Relaxed structures: BaYMnS4

In BaYMnS4, one Ba atom in 4 was replaced by K, Ca or Cs. All runs used one cell of 28 atoms, in which the atoms and the lattice relaxed.

BaYMnS4 (P21/m), spin-polarized, relaxed in PBEsol:
{"group": "P2_1/m", "cell": {"a": 6.457, "b": 6.104, "c": 8.453, "beta": 107.96}, "sites": [["Ba", "2e", 0.2439, 0.75, 0.4393], ["Mn", "2e", 0.2694, 0.25, 0.1753], ["S", "2e", 0.0681, 0.25, 0.9116], ["S", "2e", 0.0784, 0.25, 0.3571], ["S", "4f", 0.4843, 0.0112, 0.7805], ["Y", "2e", 0.2579, 0.75, 0.9429]]}

K substituting for Ba in BaYMnS4 (P21/m), 1 in 4, spin-polarized, relaxed in PBEsol:
28
Lattice="-6.4225 6.1095 0.0304 -6.4225 -6.1095 0.0304 3.8224 0 8.0425" pbc="T T T"
Y -8.227 1.527 0.5
Y -1.805 1.528 0.469
S -7.116 -1.527 0.706
S -7.105 4.582 0.723
Mn -5.146 -4.563 1.448
Mn -5.146 1.509 1.448
S -3.657 -2.992 1.765
S -10.114 -0.061 1.827
S -3.657 -0.063 1.765
S -3.691 3.116 1.796
S -0.413 1.474 2.859
S -6.835 1.581 2.889
K -6.037 -1.527 3.569
Ba -5.989 4.582 3.557
Ba -3.028 -4.563 4.528
Ba -3.028 1.508 4.528
S -8.64 -1.527 5.248
S -2.178 -1.527 5.222
S -5.329 -3.119 6.348
S -5.329 0.064 6.348
S 1.08 0.07 6.275
S -5.343 2.985 6.306
Mn -3.878 -1.527 6.658
Mn -3.887 4.582 6.662
S -1.911 -4.571 7.373
S -1.911 1.516 7.373
Y -7.214 -1.527 7.629
Y -0.782 -1.527 7.63

K substituting for Ba in BaYMnS4 (P21/m), 1 in 4, spin-polarized, relaxed in r2SCAN:
28
Lattice="-6.5973 6.3007 0.0139 -6.5973 -6.3007 0.0139 3.9476 0 8.1464" pbc="T T T"
Y -1.859 1.516 0.487
Y -8.456 1.634 0.501
S -7.254 -1.575 0.617
S -7.254 4.725 0.713
Mn -5.286 -4.724 1.457
Mn -5.286 1.573 1.457
S -3.789 -3.106 1.757
S -10.38 -0.033 1.805
S -3.789 -0.045 1.757
S -3.782 3.184 1.791
S -0.46 1.504 2.874
S -7.058 1.646 2.888
K -6.218 -1.575 3.574
Ba -6.156 4.725 3.57
Ba -3.071 -4.729 4.578
Ba -3.071 1.579 4.578
S -8.801 -1.575 5.306
S -2.196 -1.575 5.316
S 1.126 0.045 6.359
S -5.471 3.105 6.372
S -5.421 -3.181 6.474
S -5.421 0.03 6.474
Mn -3.958 -1.575 6.699
Mn -3.971 4.725 6.706
S -2.018 -4.759 7.458
S -2.018 1.609 7.458
Y -7.405 -1.575 7.702
Y -0.732 -1.575 7.715

Ca substituting for Ba in BaYMnS4 (P21/m), 1 in 4, spin-polarized, relaxed in PBEsol:
28
Lattice="-6.4791 6.0393 -0.0145 -6.4791 -6.0393 -0.0145 3.9129 0 7.9305" pbc="T T T"
Y -8.284 1.492 0.444
Y -1.805 1.528 0.459
S -7.138 4.53 0.671
S -7.15 -1.51 0.77
Mn -5.185 -4.487 1.398
Mn -5.185 1.467 1.398
S -10.204 -0.06 1.699
S -3.725 3.08 1.714
S -3.7 -2.926 1.793
S -3.7 -0.094 1.793
S -6.878 1.393 2.863
S -0.399 1.626 2.877
Ca -6.229 -1.51 3.421
Ba -6.035 4.53 3.468
Ba -3.035 -4.511 4.426
Ba -3.035 1.492 4.426
S -8.572 -1.51 4.983
S -2.119 -1.51 5.12
S -5.337 -3.064 6.089
S -5.337 0.045 6.089
S 1.155 0.071 6.188
S -5.324 2.949 6.174
Mn -3.821 4.53 6.47
Mn -3.853 -1.51 6.551
S -1.883 -4.516 7.214
S -1.883 1.496 7.214
Y -7.223 -1.51 7.41
Y -0.748 -1.51 7.497

Ca substituting for Ba in BaYMnS4 (P21/m), 1 in 4, spin-polarized, relaxed in r2SCAN:
28
Lattice="-6.6351 6.2304 -0.0245 -6.6351 -6.2304 -0.0245 4.0191 0 8.0399" pbc="T T T"
Y -8.492 1.543 0.443
Y -1.857 1.572 0.468
S -7.247 4.673 0.668
S -7.245 -1.558 0.761
Mn -5.305 -4.634 1.41
Mn -5.305 1.518 1.41
S -10.453 -0.039 1.678
S -3.818 3.154 1.702
S -3.789 -3.051 1.788
S -3.789 -0.065 1.788
S -7.071 1.426 2.864
S -0.436 1.689 2.888
Ca -6.456 -1.558 3.452
Ba -6.185 4.673 3.505
Ba -3.084 -4.643 4.482
Ba -3.084 1.528 4.482
S -8.756 -1.558 5.054
S -2.12 -1.558 5.215
S -5.444 -3.136 6.183
S -5.444 0.021 6.183
S 1.205 0.049 6.288
S -5.43 3.066 6.264
Mn -3.933 -1.558 6.626
Mn -3.907 4.673 6.555
S -1.984 -4.687 7.315
S -1.984 1.572 7.315
Y -7.374 -1.558 7.49
Y -0.73 -1.558 7.598

Cs substituting for Ba in BaYMnS4 (P21/m), 1 in 4, spin-polarized, relaxed in PBEsol:
28
Lattice="-6.4204 6.1556 0.0541 -6.4204 -6.1556 0.0541 3.7913 0 8.1396" pbc="T T T"
Y -1.804 1.493 0.48
Y -8.225 1.585 0.534
S -7.093 -1.539 0.66
S -7.121 4.617 0.774
Mn -5.143 -4.642 1.464
Mn -5.143 1.565 1.464
S -3.674 -3.033 1.743
S -3.674 -0.045 1.743
S -3.66 3.143 1.847
S -10.08 -0.065 1.901
S -0.425 1.407 2.86
S -6.846 1.671 2.914
Ba -5.974 4.617 3.626
Cs -6.021 -1.539 3.653
Ba -3.033 -4.597 4.607
Ba -3.033 1.519 4.607
S -2.211 -1.539 5.297
S -8.711 -1.539 5.427
S 1.039 0.072 6.347
S -5.382 3.005 6.401
S -5.344 -3.148 6.543
S -5.344 0.07 6.543
Mn -3.9 -1.539 6.743
Mn -3.951 4.617 6.811
S -1.951 -4.665 7.48
S -1.951 1.587 7.48
Y -0.785 -1.539 7.714
Y -7.252 -1.539 7.804

Cs substituting for Ba in BaYMnS4 (P21/m), 1 in 4, spin-polarized, relaxed in r2SCAN:
28
Lattice="-6.6054 6.3519 0.0426 -6.6054 -6.3519 0.0426 3.916 0 8.2466" pbc="T T T"
Y -1.863 1.497 0.496
Y -8.468 1.679 0.538
S -7.237 -1.588 0.582
S -7.28 4.764 0.765
Mn -5.289 -4.797 1.479
Mn -5.289 1.621 1.479
S -3.8 -3.151 1.713
S -3.8 -0.025 1.713
S -10.375 -0.036 1.908
S -3.769 3.212 1.865
S -0.474 1.434 2.872
S -7.08 1.742 2.915
Ba -6.17 4.764 3.644
Cs -6.197 -1.588 3.663
Ba -3.068 -4.775 4.664
Ba -3.068 1.599 4.664
S -2.255 -1.588 5.398
S -8.885 -1.588 5.512
S 1.085 0.046 6.43
S -5.52 3.13 6.472
S -5.46 -3.206 6.68
S -5.46 0.03 6.68
Mn -4.004 -1.588 6.802
Mn -4.046 4.764 6.865
S -2.072 -4.844 7.578
S -2.072 1.668 7.578
Y -0.747 -1.588 7.789
Y -7.463 -1.588 7.9
